Relaxed structures: Ti3InN

In Ti3InN, every Ti atom was replaced by Co, Zr, Sn or Hf. Each began in the structure of Ti3InN, and the atoms and the lattice relaxed within its symmetry.

Ti3InN (Pm-3m), relaxed in HISS:
{"group": "Pm-3m", "cell": {"a": 4.147}, "sites": [["In", "1a", 0, 0, 0], ["N", "1b", 0.5, 0.5, 0.5], ["Ti", "3c", 0, 0.5, 0.5]]}

Zr3InN (Pm-3m), relaxed in r2SCAN+rVV10:
{"group": "Pm-3m", "cell": {"a": 4.496}, "sites": [["In", "1a", 0, 0, 0], ["N", "1b", 0.5, 0.5, 0.5], ["Zr", "3c", 0, 0.5, 0.5]]}

Zr3InN (Pm-3m), relaxed in HSE06:
{"group": "Pm-3m", "cell": {"a": 4.492}, "sites": [["In", "1a", 0, 0, 0], ["N", "1b", 0.5, 0.5, 0.5], ["Zr", "3c", 0, 0.5, 0.5]]}

Zr3InN (Pm-3m), relaxed in HISS:
{"group": "Pm-3m", "cell": {"a": 4.487}, "sites": [["In", "1a", 0, 0, 0], ["N", "1b", 0.5, 0.5, 0.5], ["Zr", "3c", 0, 0.5, 0.5]]}

Sn3InN (Pm-3m), unstable to distortion according to a learned potential, relaxed in r2SCAN+rVV10:
{"group": "Pm-3m", "cell": {"a": 4.784}, "sites": [["In", "1a", 0, 0, 0], ["N", "1b", 0.5, 0.5, 0.5], ["Sn", "3c", 0, 0.5, 0.5]]}

Sn3InN (Pm-3m), unstable to distortion according to a learned potential, relaxed in HSE06:
{"group": "Pm-3m", "cell": {"a": 4.8}, "sites": [["In", "1a", 0, 0, 0], ["N", "1b", 0.5, 0.5, 0.5], ["Sn", "3c", 0, 0.5, 0.5]]}

Sn3InN (Pm-3m), unstable to distortion according to a learned potential, relaxed in HISS:
{"group": "Pm-3m", "cell": {"a": 4.775}, "sites": [["In", "1a", 0, 0, 0], ["N", "1b", 0.5, 0.5, 0.5], ["Sn", "3c", 0, 0.5, 0.5]]}

Hf3InN (Pm-3m), unstable to distortion according to a learned potential, relaxed in r2SCAN+rVV10:
{"group": "Pm-3m", "cell": {"a": 4.439}, "sites": [["Hf", "3c", 0, 0.5, 0.5], ["In", "1a", 0, 0, 0], ["N", "1b", 0.5, 0.5, 0.5]]}

Hf3InN (Pm-3m), unstable to distortion according to a learned potential, relaxed in HSE06:
{"group": "Pm-3m", "cell": {"a": 4.458}, "sites": [["Hf", "3c", 0, 0.5, 0.5], ["In", "1a", 0, 0, 0], ["N", "1b", 0.5, 0.5, 0.5]]}

Hf3InN (Pm-3m), unstable to distortion according to a learned potential, relaxed in HISS:
{"group": "Pm-3m", "cell": {"a": 4.45}, "sites": [["Hf", "3c", 0, 0.5, 0.5], ["In", "1a", 0, 0, 0], ["N", "1b", 0.5, 0.5, 0.5]]}

Hf3InN (Pm-3m), held on the lattice of Ti3InN, relaxed in r2SCAN+rVV10:
{"group": "Pm-3m", "cell": {"a": 4.171}, "sites": [["Hf", "3c", 0, 0.5, 0.5], ["In", "1a", 0, 0, 0], ["N", "1b", 0.5, 0.5, 0.5]]}

Hf3InN (Pm-3m), held on the lattice of Ti3InN, relaxed in HSE06:
{"group": "Pm-3m", "cell": {"a": 4.161}, "sites": [["Hf", "3c", 0, 0.5, 0.5], ["In", "1a", 0, 0, 0], ["N", "1b", 0.5, 0.5, 0.5]]}

Hf3InN (Pm-3m), held on the lattice of Ti3InN, relaxed in HISS:
{"group": "Pm-3m", "cell": {"a": 4.147}, "sites": [["Hf", "3c", 0, 0.5, 0.5], ["In", "1a", 0, 0, 0], ["N", "1b", 0.5, 0.5, 0.5]]}
